Relaxed structures: ZrTiGe2O8

Films of ZrTiGe2O8 were cut with (010) or (100) faces. Each has the bulk's composition, and bare surfaces. Indices refer to the conventional cell of the ordered crystal (Cmm2). On the tetragonal axes of the simpler crystal in which Ti and Zr aren't told apart, (010) is of the type {110} and (100) is of the type {110}. The in-plane lattice was held at the bulk's, and all atoms relaxed.

The (010) surface of ZrTiGe2O8 (Cmm2), 9.8 Å film, relaxed in HSE06:
36
Lattice="6.0171 0 0 0 6.3809 0 0 0 22.0787" pbc="T T F"
O 3.045 3.19 6.601
O 5.975 3.19 6.625
Ti 1.533 3.19 7.534
O 4.376 1.215 7.65
O 4.376 5.166 7.65
O 1.657 1.192 7.674
O 1.657 5.188 7.674
Ge 4.455 3.19 7.769
Zr 0.001 0 7.866
Ge 3.023 0 7.984
O 5.883 3.19 8.998
O 3.055 3.19 9.137
O 3.035 0 9.786
O 5.969 0 9.833
Ti 1.544 0 11.039
Ge 4.465 0 11.039
O 4.446 1.842 11.039
O 1.641 1.891 11.039
Zr 0.019 3.19 11.039
Ge 3.053 3.19 11.039
O 1.641 4.489 11.039
O 4.446 4.539 11.039
O 5.969 0 12.246
O 3.035 0 12.292
O 3.055 3.19 12.942
O 5.883 3.19 13.08
Ge 3.023 0 14.095
Zr 0.001 0 14.213
Ge 4.455 3.19 14.31
O 1.657 1.192 14.404
O 4.376 1.215 14.429
O 1.657 5.188 14.404
O 4.376 5.166 14.429
Ti 1.533 3.19 14.545
O 3.045 3.19 15.478
O 5.975 3.19 15.454

The (010) surface of ZrTiGe2O8 (Cmm2), 9.8 Å film, relaxed in PBEsol:
36
Lattice="6.0423 0 0 0 6.3991 0 0 0 22.0787" pbc="T T F"
O 3.055 3.2 6.584
O 6.002 3.2 6.609
Ti 1.536 3.2 7.53
O 4.403 1.22 7.632
O 4.403 5.179 7.632
O 1.66 1.2 7.666
O 1.66 5.199 7.666
Ge 4.473 3.2 7.76
Zr 0.007 0 7.869
Ge 3.037 0 7.969
O 5.91 3.2 8.998
O 3.054 3.2 9.128
O 3.042 0 9.783
O 5.994 0 9.831
Ti 1.549 0 11.039
Ge 4.48 0 11.039
O 1.644 1.897 11.039
O 4.473 1.851 11.039
Zr 0.027 3.2 11.039
Ge 3.065 3.2 11.039
O 1.644 4.502 11.039
O 4.473 4.549 11.039
O 5.994 0 12.247
O 3.042 0 12.296
O 3.054 3.2 12.951
O 5.91 3.2 13.081
Ge 3.037 0 14.11
Zr 0.007 0 14.21
Ge 4.473 3.2 14.319
O 1.66 1.2 14.413
O 4.403 1.22 14.447
O 1.66 5.199 14.413
O 4.403 5.179 14.447
Ti 1.536 3.2 14.549
O 3.055 3.2 15.494
O 6.002 3.2 15.469

The (010) surface of ZrTiGe2O8 (Cmm2), 9.8 Å film, relaxed in r2SCAN:
36
Lattice="6.04 0 0 0 6.3904 0 0 0 22.0787" pbc="T T F"
O 3.06 3.195 6.587
O 5.99 3.195 6.612
Ti 1.537 3.195 7.527
O 4.391 1.221 7.646
O 4.391 5.169 7.646
O 1.667 1.197 7.677
O 1.667 5.194 7.677
Ge 4.468 3.195 7.764
Zr 0.003 0 7.858
Ge 3.037 0 7.981
O 5.9 3.195 8.994
O 3.065 3.195 9.134
O 3.05 0 9.783
O 5.986 0 9.831
Ti 1.549 0 11.039
Ge 4.48 0 11.039
O 4.463 1.844 11.039
O 1.654 1.897 11.039
Zr 0.023 3.195 11.039
Ge 3.068 3.195 11.039
O 1.654 4.493 11.039
O 4.463 4.546 11.039
O 5.986 0 12.248
O 3.05 0 12.296
O 3.065 3.195 12.945
O 5.9 3.195 13.084
Ge 3.037 0 14.097
Zr 0.003 0 14.221
Ge 4.468 3.195 14.315
O 1.667 1.197 14.402
O 4.391 1.221 14.432
O 1.667 5.194 14.402
O 4.391 5.169 14.432
Ti 1.537 3.195 14.552
O 3.06 3.195 15.492
O 5.99 3.195 15.466

The (100) surface of ZrTiGe2O8 (Cmm2), 9.6 Å film, relaxed in HSE06:
36
Lattice="6.4913 0 0 0 6.0171 0 0 0 21.9881" pbc="T T F"
O 0 1.651 6.567
O 0 4.355 6.563
O 2.064 3.052 7.641
O 4.427 3.052 7.641
Zr 0 6.003 7.561
Ge 0 3.016 7.737
O 2.109 5.945 7.697
O 4.382 5.945 7.697
Ti 3.246 1.55 7.905
Ge 3.246 4.478 7.924
O 0 1.661 9.076
O 0 4.411 9.134
O 3.246 1.642 9.705
O 3.246 4.414 9.722
Zr 3.246 0.001 10.994
Ti 0 1.537 10.994
O 1.358 3.003 10.994
Ge 3.246 3.05 10.994
O 5.134 3.003 10.994
Ge 0 4.468 10.994
O 1.212 5.979 10.994
O 5.279 5.979 10.994
O 3.246 1.642 12.283
O 3.246 4.414 12.266
O 0 1.661 12.912
O 0 4.411 12.855
Ti 3.246 1.55 14.084
Ge 3.246 4.478 14.064
Ge 0 3.016 14.251
O 2.064 3.052 14.347
O 4.427 3.052 14.347
O 2.109 5.945 14.291
O 4.382 5.945 14.291
Zr 0 6.003 14.427
O 0 1.651 15.421
O 0 4.355 15.425

The (100) surface of ZrTiGe2O8 (Cmm2), 9.6 Å film, relaxed in PBEsol:
36
Lattice="6.502 0 0 0 6.0423 0 0 0 21.9881" pbc="T T F"
O 0 1.657 6.541
O 0 4.382 6.546
O 2.061 3.056 7.625
O 4.441 3.056 7.625
Zr 0 6.037 7.551
Ge 0 3.031 7.726
O 2.107 5.972 7.686
O 4.395 5.972 7.686
Ti 3.251 1.544 7.896
Ge 3.251 4.492 7.911
O 0 1.661 9.069
O 0 4.443 9.125
O 3.251 1.647 9.702
O 3.251 4.44 9.719
Zr 3.251 0.008 10.994
Ti 0 1.542 10.994
O 1.359 3.005 10.994
O 5.143 3.005 10.994
Ge 3.251 3.064 10.994
Ge 0 4.491 10.994
O 1.216 6.009 10.994
O 5.286 6.009 10.994
O 3.251 1.647 12.287
O 3.251 4.44 12.269
O 0 1.661 12.919
O 0 4.443 12.863
Ti 3.251 1.544 14.092
Ge 3.251 4.492 14.077
Ge 0 3.031 14.262
O 2.107 5.972 14.302
O 4.395 5.972 14.302
O 2.061 3.056 14.363
O 4.441 3.056 14.363
Zr 0 6.037 14.437
O 0 1.657 15.448
O 0 4.382 15.442

The (100) surface of ZrTiGe2O8 (Cmm2), 9.6 Å film, relaxed in r2SCAN:
36
Lattice="6.502 0 0 0 6.04 0 0 0 21.9881" pbc="T T F"
O 0 1.665 6.552
O 0 4.371 6.55
Zr 0 6.03 7.549
O 2.06 3.065 7.637
O 4.442 3.065 7.637
Ge 0 3.032 7.731
O 2.11 5.962 7.699
O 4.393 5.962 7.699
Ti 3.251 1.552 7.897
Ge 3.251 4.492 7.922
O 0 1.669 9.069
O 0 4.429 9.13
O 3.251 1.654 9.706
O 3.251 4.428 9.719
Zr 3.251 0.003 10.994
Ti 0 1.54 10.994
O 1.362 3.014 10.994
O 5.141 3.014 10.994
Ge 3.251 3.063 10.994
Ge 0 4.482 10.994
O 1.213 5.994 10.994
O 5.289 5.994 10.994
O 3.251 1.654 12.282
O 3.251 4.428 12.269
O 0 1.669 12.919
O 0 4.429 12.859
Ti 3.251 1.552 14.091
Ge 3.251 4.492 14.067
Ge 0 3.032 14.257
O 2.11 5.962 14.289
O 4.393 5.962 14.289
O 2.06 3.065 14.351
O 4.442 3.065 14.351
Zr 0 6.03 14.439
O 0 1.665 15.436
O 0 4.371 15.438
